Relaxed structures: GaAl5N3As3

In GaAl5N3As3, one As atom in 12 (next to 4 Al) was replaced by Ge, Se or Te. All runs used one cell of 48 atoms, in which the atoms and the lattice relaxed.

Ge substituting for As (next to 4 Al) in GaAl5N3As3 (P3m1), 1 in 12, relaxed in r2SCAN:
{"group": "P3m1", "cell": {"a": 7.072, "c": 17.618}, "sites": [["Al", "1a", 0, 0, 0.3751], ["Al", "1a", 0, 0, 0.636], ["Al", "1a", 0, 0, 0.9732], ["Al", "1c", "2/3", "1/3", 0.5071], ["Al", "1c", "2/3", "1/3", 0.8414], ["Al", "3d", 0.0014, 0.5007, 0.9759], ["Al", "3d", 0.0021, 0.501, 0.6366], ["Al", "3d", 0.1653, 0.3307, 0.8433], ["Al", "3d", 0.1674, 0.3348, 0.5066], ["Al", "3d", 0.5001, 0.0002, 0.3741], ["As", "1a", 0, 0, 0.1135], ["As", "1c", "2/3", "1/3", 0.3124], ["As", "3d", 0.001, 0.5005, 0.7775], ["As", "3d", 0.1663, 0.3326, 0.3126], ["As", "3d", 0.5, 0.0001, 0.1153], ["Ga", "1c", "2/3", "1/3", 0.1764], ["Ga", "3d", 0.1659, 0.3318, 0.176], ["Ge", "1a", 0, 0, 0.7742], ["N", "1a", 0, 0, 0.4826], ["N", "1c", "2/3", "1/3", 0.6129], ["N", "1c", "2/3", "1/3", 0.949], ["N", "3d", 0.1684, 0.3369, 0.9506], ["N", "3d", 0.1687, 0.3374, 0.6121], ["N", "3d", 0.5003, 0.0006, 0.4814]]}

Ge substituting for As (next to 4 Al) in GaAl5N3As3 (P3m1), 1 in 12, relaxed in PBEsol:
{"group": "P3m1", "cell": {"a": 7.035, "c": 17.724}, "sites": [["Al", "1a", 0, 0, 0.377], ["Al", "1a", 0, 0, 0.6323], ["Al", "1a", 0, 0, 0.9734], ["Al", "1c", "2/3", "1/3", 0.5069], ["Al", "1c", "2/3", "1/3", 0.8423], ["Al", "3d", 0.0006, 0.5003, 0.9752], ["Al", "3d", 0.0017, 0.5009, 0.6346], ["Al", "3d", 0.1651, 0.3303, 0.8444], ["Al", "3d", 0.1677, 0.3354, 0.5061], ["Al", "3d", 0.5004, 0.0007, 0.3757], ["As", "1a", 0, 0, 0.1133], ["As", "1c", "2/3", "1/3", 0.312], ["As", "3d", 0.0004, 0.5002, 0.1146], ["As", "3d", 0.001, 0.5005, 0.7762], ["As", "3d", 0.1663, 0.3325, 0.3129], ["Ga", "1c", "2/3", "1/3", 0.1771], ["Ga", "3d", 0.1659, 0.3319, 0.1774], ["Ge", "1a", 0, 0, 0.7712], ["N", "1a", 0, 0, 0.4843], ["N", "1c", "2/3", "1/3", 0.6128], ["N", "1c", "2/3", "1/3", 0.9495], ["N", "3d", 0.168, 0.3359, 0.9511], ["N", "3d", 0.1686, 0.3372, 0.6117], ["N", "3d", 0.5005, 0.0009, 0.4827]]}

Se substituting for As (next to 4 Al) in GaAl5N3As3 (P3m1), 1 in 12, relaxed in r2SCAN:
{"group": "P3m1", "cell": {"a": 7.146, "c": 17.375}, "sites": [["Al", "1a", 0, 0, 0.3807], ["Al", "1a", 0, 0, 0.6175], ["Al", "1a", 0, 0, 0.9756], ["Al", "1c", "2/3", "1/3", 0.5063], ["Al", "1c", "2/3", "1/3", 0.8411], ["Al", "3d", 0.1697, 0.3394, 0.8401], ["Al", "3d", 0.1721, 0.3442, 0.506], ["Al", "3d", 0.5002, 0.0003, 0.3755], ["Al", "3d", 0.5004, 0.0009, 0.6345], ["Al", "3d", 0.5013, 0.0026, 0.9747], ["As", "1a", 0, 0, 0.1162], ["As", "1c", "2/3", "1/3", 0.3145], ["As", "3d", 0.0012, 0.5006, 0.1161], ["As", "3d", 0.165, 0.3301, 0.3162], ["As", "3d", 0.5013, 0.0026, 0.777], ["Ga", "1c", "2/3", "1/3", 0.1749], ["Ga", "3d", 0.1663, 0.3326, 0.1763], ["N", "1a", 0, 0, 0.4906], ["N", "1c", "2/3", "1/3", 0.6129], ["N", "1c", "2/3", "1/3", 0.9495], ["N", "3d", 0.0028, 0.5014, 0.4845], ["N", "3d", 0.1646, 0.3292, 0.9479], ["N", "3d", 0.167, 0.334, 0.6128], ["Se", "1a", 0, 0, 0.7752]]}

Se substituting for As (next to 4 Al) in GaAl5N3As3 (P3m1), 1 in 12, relaxed in PBEsol:
{"group": "P3m1", "cell": {"a": 7.114, "c": 17.443}, "sites": [["Al", "1a", 0, 0, 0.3814], ["Al", "1a", 0, 0, 0.6197], ["Al", "1a", 0, 0, 0.9744], ["Al", "1c", "2/3", "1/3", 0.5066], ["Al", "1c", "2/3", "1/3", 0.8414], ["Al", "3d", 0.1699, 0.3398, 0.84], ["Al", "3d", 0.1709, 0.3419, 0.5063], ["Al", "3d", 0.5005, 0.0009, 0.6337], ["Al", "3d", 0.5007, 0.0015, 0.377], ["Al", "3d", 0.5011, 0.0021, 0.9729], ["As", "1a", 0, 0, 0.1155], ["As", "1c", "2/3", "1/3", 0.3135], ["As", "3d", 0.0021, 0.5011, 0.1146], ["As", "3d", 0.1654, 0.3307, 0.3162], ["As", "3d", 0.5016, 0.0031, 0.7761], ["Ga", "1c", "2/3", "1/3", 0.1749], ["Ga", "3d", 0.1665, 0.3329, 0.1774], ["N", "1a", 0, 0, 0.491], ["N", "1c", "2/3", "1/3", 0.6134], ["N", "1c", "2/3", "1/3", 0.9498], ["N", "3d", 0.0017, 0.5009, 0.4858], ["N", "3d", 0.1647, 0.3293, 0.948], ["N", "3d", 0.1668, 0.3336, 0.6134], ["Se", "1a", 0, 0, 0.7743]]}

Te substituting for As (next to 4 Al) in GaAl5N3As3 (P3m1), 1 in 12, relaxed in r2SCAN:
{"group": "P3m1", "cell": {"a": 7.176, "c": 17.448}, "sites": [["Al", "1a", 0, 0, 0.3817], ["Al", "1a", 0, 0, 0.6106], ["Al", "1a", 0, 0, 0.9755], ["Al", "1c", "2/3", "1/3", 0.5062], ["Al", "1c", "2/3", "1/3", 0.8425], ["Al", "3d", 0.0025, 0.5012, 0.6346], ["Al", "3d", 0.175, 0.3499, 0.8432], ["Al", "3d", 0.1753, 0.3507, 0.5044], ["Al", "3d", 0.5005, 0.001, 0.3739], ["Al", "3d", 0.5011, 0.0023, 0.9769], ["As", "1a", 0, 0, 0.116], ["As", "1c", "2/3", "1/3", 0.3135], ["As", "3d", 0.0017, 0.5009, 0.1177], ["As", "3d", 0.1643, 0.3285, 0.3164], ["As", "3d", 0.5016, 0.0033, 0.7782], ["Ga", "1c", "2/3", "1/3", 0.1749], ["Ga", "3d", 0.1654, 0.3309, 0.1767], ["N", "1a", 0, 0, 0.491], ["N", "1c", "2/3", "1/3", 0.6125], ["N", "1c", "2/3", "1/3", 0.9509], ["N", "3d", 0.0027, 0.5014, 0.4823], ["N", "3d", 0.1662, 0.3324, 0.9503], ["N", "3d", 0.1701, 0.3401, 0.6106], ["Te", "1a", 0, 0, 0.7686]]}

Te substituting for As (next to 4 Al) in GaAl5N3As3 (P3m1), 1 in 12, relaxed in PBEsol:
{"group": "P3m1", "cell": {"a": 7.147, "c": 17.502}, "sites": [["Al", "1a", 0, 0, 0.3827], ["Al", "1a", 0, 0, 0.6118], ["Al", "1a", 0, 0, 0.9738], ["Al", "1c", "2/3", "1/3", 0.5063], ["Al", "1c", "2/3", "1/3", 0.843], ["Al", "3d", 0.0019, 0.5009, 0.6338], ["Al", "3d", 0.1742, 0.3484, 0.5045], ["Al", "3d", 0.1755, 0.3509, 0.8432], ["Al", "3d", 0.5009, 0.0019, 0.9756], ["Al", "3d", 0.5011, 0.0022, 0.3752], ["As", "1a", 0, 0, 0.1147], ["As", "1c", "2/3", "1/3", 0.3124], ["As", "3d", 0.003, 0.5015, 0.1167], ["As", "3d", 0.1644, 0.3288, 0.3164], ["As", "3d", 0.5021, 0.0042, 0.7772], ["Ga", "1c", "2/3", "1/3", 0.1747], ["Ga", "3d", 0.165, 0.3301, 0.1777], ["N", "1a", 0, 0, 0.4917], ["N", "1c", "2/3", "1/3", 0.613], ["N", "1c", "2/3", "1/3", 0.9514], ["N", "3d", 0.0011, 0.5005, 0.4836], ["N", "3d", 0.1663, 0.3327, 0.9505], ["N", "3d", 0.1695, 0.3391, 0.611], ["Te", "1a", 0, 0, 0.7683]]}
